Relaxed structures: Mg2Cd6S3Se5

In Mg2Cd6S3Se5, one Mg atom in 4 (site 1 of 2) was replaced by Sb or Au. All runs used one cell of 32 atoms, in which the atoms and the lattice relaxed.

Mg2Cd6S3Se5 (started in Cm), relaxed in HSE06:
32
Lattice="1.8903 -4.2511 -7.1183 -1.8905 -4.2507 7.118 -12.3778 2.1249 -7.0936" pbc="T T T"
Mg -7.676 -2.126 -10.939
Cd -11.647 -2.126 -9.436
Se -9.079 -2.126 -8.763
Cd -5.24 -2.126 -7.739
Mg -8.638 -4.251 -7.359
Mg -8.638 0 -7.359
S -6.275 -4.252 -6.726
Cd -12.631 -4.252 -5.897
Cd -12.631 -0.001 -5.896
Cd -2.164 -4.251 -5.587
Se -10.06 -4.251 -5.206
Se -10.06 0 -5.206
Se 0.42 -4.251 -4.956
Cd -6.093 -4.251 -4.155
Cd -6.093 0 -4.155
Mg -9.566 -2.126 -3.821
S -3.614 -4.251 -3.491
S -7.193 -6.377 -3.195
S -7.193 -2.126 -3.195
Cd -13.537 -2.126 -2.318
Cd -3.095 -6.376 -2.156
Cd -3.095 -2.125 -2.156
Se -10.97 -2.126 -1.644
Se -0.529 -6.377 -1.425
Se -0.529 -2.126 -1.425
Cd -7.131 -2.126 -0.621
Se -4.564 -6.376 0.051
Se -4.564 -2.125 0.051
S -8.165 -4.251 0.392
Cd -4.054 -4.251 1.531
Se -1.47 -4.251 2.162
S -5.505 -4.25 3.627

Mg2Cd6S3Se5 (started in Cm), relaxed in PBE0-1/3:
32
Lattice="1.8854 -4.2392 -7.0977 -1.886 -4.2382 7.0969 -12.3389 2.1179 -7.0706" pbc="T T T"
Mg -7.651 -2.121 -10.905
Cd -11.612 -2.122 -9.407
Se -9.052 -2.12 -8.736
Cd -5.222 -2.121 -7.715
Mg -8.61 -4.24 -7.336
Mg -8.61 -0.001 -7.335
S -6.253 -4.24 -6.705
Cd -12.594 -4.241 -5.878
Cd -12.594 -0.002 -5.878
Cd -2.157 -4.238 -5.571
Se -10.031 -4.24 -5.19
Se -10.03 -0.001 -5.189
Se 0.419 -4.24 -4.942
Cd -6.073 -4.24 -4.142
Cd -6.073 -0.001 -4.142
Mg -9.537 -2.12 -3.808
S -3.602 -4.238 -3.48
S -7.169 -6.359 -3.184
S -7.169 -2.121 -3.184
Cd -13.497 -2.121 -2.31
Cd -3.086 -6.358 -2.149
Cd -3.086 -2.119 -2.149
Se -10.938 -2.12 -1.638
Se -0.528 -6.359 -1.422
Se -0.527 -2.12 -1.421
Cd -7.108 -2.12 -0.618
Se -4.549 -6.357 0.052
Se -4.549 -2.118 0.052
S -8.139 -4.24 0.392
Cd -4.043 -4.238 1.527
Se -1.467 -4.239 2.155
S -5.488 -4.238 3.617

Sb substituting for Mg (site 1 of 2) in Mg2Cd6S3Se5 (Cm), 1 in 4, spin-polarized, relaxed in r2SCAN:
32
Lattice="1.8634 -4.2725 -7.1304 -1.86 -4.2755 7.1332 -12.4843 2.1441 -7.1849" pbc="T T T"
Mg -7.763 -2.211 -11.079
Se -9.31 -2.399 -9.008
Cd -5.265 -2.181 -7.738
Mg -8.756 -4.272 -7.334
S -6.381 -4.28 -6.723
Cd -12.744 -4.257 -5.929
Cd -12.619 -0.001 -5.932
Cd -2.192 -4.284 -5.565
Se -10.046 0.005 -5.415
Se -10.173 -4.268 -5.201
Se 0.395 -4.297 -4.989
Cd -6.165 -4.27 -4.134
Cd -6.133 -0.003 -4.038
Mg -9.633 -2.051 -3.946
S -3.677 -4.268 -3.482
S -7.271 -6.41 -3.174
S -7.281 -2.137 -3.178
Cd 0.58 -4.294 -2.374
Cd -3.162 -6.398 -2.142
Cd -3.092 -2.147 -2.144
Se -11.202 -1.844 -1.896
Se -0.624 -6.4 -1.371
Se -0.542 -2.135 -1.392
Sb -10.188 -4.256 -0.956
Cd -7.111 -2.097 -0.611
Se -4.585 -6.433 0.092
Se -4.567 -2.121 0.063
S -7.973 -4.273 0.516
Cd -4.113 -4.268 1.534
Se -1.507 -4.247 2.122
S -5.495 -4.28 3.682
Cd -1.313 -4.242 4.736

Sb substituting for Mg (site 1 of 2) in Mg2Cd6S3Se5 (Cm), 1 in 4, spin-polarized, relaxed in PBEsol (doubtful):
32
Lattice="1.829 -4.2346 -7.056 -1.8204 -4.2378 7.0602 -12.4083 2.1339 -7.1557" pbc="T T T"
Mg -7.718 -2.206 -10.994
Se -9.268 -2.326 -8.925
Cd -5.263 -2.155 -7.668
Mg -8.698 -4.209 -7.268
Se -2.738 -2.141 -6.968
S -6.332 -4.251 -6.662
Cd -12.666 -4.222 -5.907
Cd -12.505 0.003 -5.933
Cd -2.188 -4.256 -5.519
Se -9.923 0.002 -5.49
Se -10.13 -4.236 -5.161
Se 0.384 -4.282 -4.947
Cd -6.114 -4.238 -4.102
Cd -6.077 -0.01 -4
Mg -9.544 -2.026 -3.948
S -3.651 -4.232 -3.451
S -7.201 -6.357 -3.15
S -7.214 -2.127 -3.156
Cd 0.569 -4.254 -2.354
Cd -3.147 -6.337 -2.12
Cd -3.079 -2.13 -2.129
Se -11.148 -1.755 -1.95
Se -0.631 -6.335 -1.353
Se -0.546 -2.11 -1.388
Sb -10.118 -4.146 -1.012
Cd -7.079 -2.109 -0.613
Se -4.548 -2.11 0.053
S -7.954 -4.25 0.506
Cd -4.066 -4.231 1.509
Se -1.48 -4.201 2.077
S -5.425 -4.24 3.642
Cd -1.308 -4.191 4.667

Sb substituting for Mg (site 1 of 2) in Mg2Cd6S3Se5 (Cm), 1 in 4, spin-polarized, relaxed in HSE06:
32
Lattice="1.8703 -4.276 -7.142 -1.8674 -4.2786 7.1443 -12.5004 2.1446 -7.1881" pbc="T T T"
Mg -7.77 -2.212 -11.082
Se -9.321 -2.394 -9.011
Cd -5.268 -2.181 -7.753
Mg -8.762 -4.276 -7.341
S -6.383 -4.283 -6.734
Cd -12.761 -4.264 -5.933
Cd -12.642 -0.001 -5.925
Cd -2.195 -4.284 -5.576
Se -10.067 0.004 -5.404
Se -10.187 -4.273 -5.208
Se 0.396 -4.297 -4.992
Cd -6.173 -4.274 -4.14
Cd -6.14 -0.004 -4.06
Mg -9.646 -2.055 -3.937
S -3.678 -4.271 -3.487
S -7.277 -6.417 -3.18
S -7.285 -2.137 -3.183
Cd 0.583 -4.297 -2.376
Cd -3.163 -6.404 -2.143
Cd -3.1 -2.146 -2.142
Se -11.216 -1.857 -1.885
Se -0.621 -6.407 -1.375
Se -0.544 -2.138 -1.389
Sb -10.219 -4.262 -0.944
Cd -7.123 -2.101 -0.613
Se -4.592 -6.434 0.091
Se -4.576 -2.123 0.067
S -7.996 -4.277 0.507
Cd -4.115 -4.271 1.54
Se -1.508 -4.255 2.132
S -5.507 -4.282 3.685
Cd -1.313 -4.249 4.748

Sb substituting for Mg (site 1 of 2) in Mg2Cd6S3Se5 (Cm), 1 in 4, spin-polarized, relaxed in PBE0-1/3:
32
Lattice="1.8918 -4.2506 -7.1292 -1.8855 -4.2591 7.136 -12.4801 2.1422 -7.1383" pbc="T T T"
Mg -7.765 -2.211 -11.05
Se -9.286 -2.35 -8.954
Cd -5.218 -2.189 -7.731
Mg -8.747 -4.246 -7.299
S -6.363 -4.261 -6.704
Cd -12.747 -4.23 -5.872
Cd -12.664 0.005 -5.842
Cd -2.17 -4.257 -5.54
Se -10.107 0.008 -5.373
Se -10.174 -4.244 -5.174
Se 0.402 -4.259 -4.948
Cd -6.169 -4.25 -4.114
Cd -6.128 -0.001 -4.049
Mg -9.658 -2.019 -3.913
S -3.676 -4.248 -3.475
S -7.276 -6.39 -3.162
S -7.283 -2.116 -3.162
Cd 0.599 -4.254 -2.338
Cd -3.141 -6.368 -2.131
Cd -3.088 -2.133 -2.133
Se -11.217 -1.841 -1.856
Se -0.61 -6.365 -1.358
Se -0.555 -2.119 -1.358
Sb -10.147 -4.222 -0.931
Cd -7.089 -2.076 -0.597
Se -4.57 -6.414 0.091
Se -4.554 -2.105 0.075
S -7.913 -4.261 0.518
Cd -4.135 -4.256 1.543
Se -1.54 -4.244 2.153
S -5.52 -4.261 3.685
Cd -1.327 -4.233 4.761

Au substituting for Mg (site 1 of 2) in Mg2Cd6S3Se5 (Cm), 1 in 4, spin-polarized, relaxed in r2SCAN:
32
Lattice="1.8754 -4.2253 -7.0803 -1.8689 -4.2198 7.0787 -12.497 2.1195 -7.1179" pbc="T T T"
Mg -7.762 -2.093 -10.936
Cd -11.757 -2.099 -9.449
Se -9.212 -2.101 -8.781
Cd -5.29 -2.124 -7.727
Mg -8.727 -4.216 -7.356
Au -8.625 0.028 -7.344
S -6.364 -4.228 -6.727
Cd -12.744 -4.21 -5.929
Cd -12.741 0.007 -5.933
Cd -2.188 -4.222 -5.565
Se -10.175 -4.213 -5.238
Se -10.19 0.01 -5.237
Se 0.387 -4.225 -4.938
Cd -6.144 -4.22 -4.163
Cd -6.127 0 -4.134
Mg -9.636 -2.115 -3.855
S -3.669 -4.221 -3.498
S -7.264 -6.334 -3.213
S -7.27 -2.111 -3.208
Cd -13.654 -2.098 -2.382
Cd -3.11 -6.325 -2.16
Cd -3.114 -2.116 -2.159
Se -11.107 -2.094 -1.711
Se -0.554 -6.328 -1.426
Se -0.557 -2.114 -1.429
Cd -7.163 -2.108 -0.642
Se -4.595 -6.34 0.024
Se -4.597 -2.101 0.027
S -8.128 -4.229 0.395
Cd -4.088 -4.221 1.5
Se -1.503 -4.221 2.13
S -5.52 -4.218 3.6

Au substituting for Mg (site 1 of 2) in Mg2Cd6S3Se5 (Cm), 1 in 4, spin-polarized, relaxed in PBEsol:
32
Lattice="1.86 -4.1868 -7.0163 -1.8591 -4.1892 7.0179 -12.4135 2.0968 -7.0565" pbc="T T T"
Mg -7.712 -2.084 -10.836
Cd -11.681 -2.091 -9.364
Se -9.166 -2.071 -8.692
Cd -5.253 -2.098 -7.658
Mg -8.667 -4.187 -7.291
Au -8.57 0.012 -7.264
S -6.305 -4.189 -6.664
Cd -12.674 -4.182 -5.878
Cd -12.669 -0.001 -5.878
Cd -2.184 -4.185 -5.514
Se -10.132 -4.186 -5.194
Se -10.14 0.001 -5.211
Se 0.37 -4.186 -4.893
Cd -6.101 -4.187 -4.123
Cd -6.077 0 -4.109
Mg -9.572 -2.099 -3.817
S -3.646 -4.187 -3.463
S -7.203 -6.285 -3.182
S -7.204 -2.09 -3.181
Cd -13.554 -2.09 -2.356
Cd -3.094 -6.275 -2.142
Cd -3.089 -2.099 -2.142
Se -11.037 -2.109 -1.681
Se -0.559 -6.278 -1.416
Se -0.554 -2.095 -1.417
Cd -7.108 -2.09 -0.639
Se -4.568 -6.29 0.025
Se -4.562 -2.087 0.025
S -8.085 -4.188 0.38
Cd -4.065 -4.19 1.49
Se -1.505 -4.189 2.116
S -5.485 -4.189 3.569
